Computed properties of ScZr2NbC4 (Imma)

This crystal was derived from ScZr2NbC4 (P2/m) by rearranging the Zr and Nb atoms into a pattern of space group Imma.

The geometry is from r2SCAN (our DFT code, 500 eV cutoff) under symmetry constraints. Single-point runs followed with the hybrid HSE06 (our DFT code). Values from PBEsol (our DFT code) follow a separate relaxation.

Computing times, on virtual CPUs of a shared AMD EPYC server
Method | k-points | One run
r2SCAN (our DFT code) | 7×7×7 | 2 min on 1 CPU
r2SCAN (VASP) | 7×7×7 | not given
PBEsol (our DFT code) | 7×7×7 | 90 s on 1 CPU
HSE06 (our DFT code) | 7×7×7 | 1.7 min on 12 CPUs
One run is the wall time to compute the 16-atom cell from scratch, at fixed geometry with those k-points, plus any analysis of its bands, orbitals and charges, which differs between methods.

The formation energy's elemental references include diamond-cubic C. HSE06 tends to make a metal's bands too wide and its moments too large, so a GGA is often nearer to measurement. The density of states is a broadened average over interpolated bands, and can be 20% or more from the value at the Fermi level itself.

The crystal is orthorhombic (Imma). Its primitive cell in extended XYZ format, in Å:
16
Lattice="-5.6635 3.2771 -0.0132 5.6635 3.2771 0.0132 1.889 3.2771 -5.3392" pbc="T T T"
C 1.856 3.277 -1.375
C 1.856 6.554 -1.375
C -0.029 6.554 -4.052
C 5.634 6.554 -4.039
C 2.813 4.916 -4.029
C 2.804 8.193 -4.042
C 4.687 4.916 -1.372
C -0.986 4.916 -1.398
Sc 5.632 3.277 -0.031
Sc -0.031 3.277 -0.044
Zr 2.801 1.639 -0.037
Zr 3.745 3.277 -2.707
Zr 3.745 6.554 -2.707
Zr 0.914 4.916 -2.714
Nb 2.801 4.916 -0.037
Nb 6.577 4.916 -2.7

Property | r2SCAN | HSE06 | PBEsol
Formation energy (eV/atom) | −0.898 | n/a | −0.777
Volume per atom (Å³) | 12.40 | n/a | 12.07
Density of states within 0.4 eV of E_F (states/eV per atom) | 0.17 | 0.13 | 0.19

It has no band gap in r2SCAN. It has none in HSE06 either.

At 0 K, PBEsol finds no imaginary vibration at the zone centre. In r2SCAN another ordering, of space group Cmmm, lies 28 meV/atom lower.